Relaxed structures: Hf2Ni9Al

In Hf2Ni9Al, one Ni atom in 36 (site 3 of 4) was replaced by Fe or Au. All runs used one cell of 48 atoms, in which the atoms and the lattice relaxed.

Hf2Ni9Al (P4/mmm), relaxed in PBEsol:
{"group": "P4/mmm", "cell": {"a": 3.643, "c": 10.778}, "sites": [["Al", "1a", 0, 0, 0], ["Hf", "2g", 0, 0, 0.3263], ["Ni", "1c", 0.5, 0.5, 0], ["Ni", "2e", 0, 0.5, 0.5], ["Ni", "2h", 0.5, 0.5, 0.3283], ["Ni", "4i", 0, 0.5, 0.1558]]}

Fe substituting for Ni (site 3 of 4) in Hf2Ni9Al (P4/mmm), 1 in 36, spin-polarized, relaxed in PBEsol:
{"group": "I4mm", "cell": {"a": 7.299, "c": 21.521}, "sites": [["Al", "8c", 0.2498, 0.2498, 0.2499], ["Fe", "2a", 0, 0, 0.4144], ["Hf", "8c", 0.2486, 0.2486, 0.9131], ["Hf", "8c", 0.2498, 0.2498, 0.587], ["Ni", "2a", 0, 0, 0.086], ["Ni", "2a", 0, 0, 0.2505], ["Ni", "2a", 0, 0, 0.5855], ["Ni", "2a", 0, 0, 0.7499], ["Ni", "2a", 0, 0, 0.9144], ["Ni", "4b", 0, 0.5, 0.0862], ["Ni", "4b", 0, 0.5, 0.2499], ["Ni", "4b", 0, 0.5, 0.4141], ["Ni", "8d", 0, 0.2496, 0.1721], ["Ni", "8d", 0, 0.2497, 0.0003], ["Ni", "8d", 0, 0.2499, 0.8275], ["Ni", "8d", 0, 0.25, 0.6721], ["Ni", "8d", 0, 0.2508, 0.3283], ["Ni", "8d", 0, 0.2518, 0.4995]]}

Fe substituting for Ni (site 3 of 4) in Hf2Ni9Al (P4/mmm), 1 in 36, spin-polarized, relaxed in r2SCAN:
{"group": "I4mm", "cell": {"a": 7.345, "c": 21.496}, "sites": [["Al", "8c", 0.2499, 0.2499, 0.7498], ["Fe", "2a", 0, 0, 0.4132], ["Hf", "8c", 0.2459, 0.2459, 0.9129], ["Hf", "8c", 0.2497, 0.2497, 0.5873], ["Ni", "2a", 0, 0, 0.0865], ["Ni", "2a", 0, 0, 0.2509], ["Ni", "2a", 0, 0, 0.5853], ["Ni", "2a", 0, 0, 0.7498], ["Ni", "2a", 0, 0, 0.9141], ["Ni", "4b", 0, 0.5, 0.0865], ["Ni", "4b", 0, 0.5, 0.2498], ["Ni", "4b", 0, 0.5, 0.4139], ["Ni", "8d", 0, 0.2494, 0.1727], ["Ni", "8d", 0, 0.2498, 0.6724], ["Ni", "8d", 0, 0.2499, 0.0005], ["Ni", "8d", 0, 0.2501, 0.827], ["Ni", "8d", 0, 0.2509, 0.328], ["Ni", "8d", 0, 0.2518, 0.4993]]}

Au substituting for Ni (site 3 of 4) in Hf2Ni9Al (P4/mmm), 1 in 36, relaxed in PBEsol:
{"group": "I4mm", "cell": {"a": 7.346, "c": 21.474}, "sites": [["Al", "8c", 0.2493, 0.2493, 0.2494], ["Au", "2a", 0, 0, 0.4139], ["Hf", "8c", 0.2415, 0.2415, 0.9129], ["Hf", "8c", 0.2495, 0.2495, 0.5876], ["Ni", "2a", 0, 0, 0.0864], ["Ni", "2a", 0, 0, 0.2504], ["Ni", "2a", 0, 0, 0.5858], ["Ni", "2a", 0, 0, 0.7494], ["Ni", "2a", 0, 0, 0.9142], ["Ni", "4b", 0, 0.5, 0.0864], ["Ni", "4b", 0, 0.5, 0.2493], ["Ni", "4b", 0, 0.5, 0.4141], ["Ni", "8d", 0, 0.2492, 0.0008], ["Ni", "8d", 0, 0.2494, 0.8268], ["Ni", "8d", 0, 0.2494, 0.1721], ["Ni", "8d", 0, 0.2499, 0.6722], ["Ni", "8d", 0, 0.2558, 0.3273], ["Ni", "8d", 0, 0.2562, 0.5008]]}

Au substituting for Ni (site 3 of 4) in Hf2Ni9Al (P4/mmm), 1 in 36, relaxed in r2SCAN:
{"group": "I4mm", "cell": {"a": 7.377, "c": 21.498}, "sites": [["Al", "8c", 0.2493, 0.2493, 0.2494], ["Au", "2a", 0, 0, 0.4137], ["Hf", "8c", 0.2414, 0.2414, 0.9127], ["Hf", "8c", 0.2496, 0.2496, 0.5879], ["Ni", "2a", 0, 0, 0.0866], ["Ni", "2a", 0, 0, 0.2504], ["Ni", "2a", 0, 0, 0.5861], ["Ni", "2a", 0, 0, 0.7494], ["Ni", "2a", 0, 0, 0.9139], ["Ni", "4b", 0, 0.5, 0.0867], ["Ni", "4b", 0, 0.5, 0.2493], ["Ni", "4b", 0, 0.5, 0.4139], ["Ni", "8d", 0, 0.2492, 0.0008], ["Ni", "8d", 0, 0.2494, 0.8263], ["Ni", "8d", 0, 0.2495, 0.1726], ["Ni", "8d", 0, 0.2499, 0.6727], ["Ni", "8d", 0, 0.2558, 0.3267], ["Ni", "8d", 0, 0.2564, 0.5009]]}
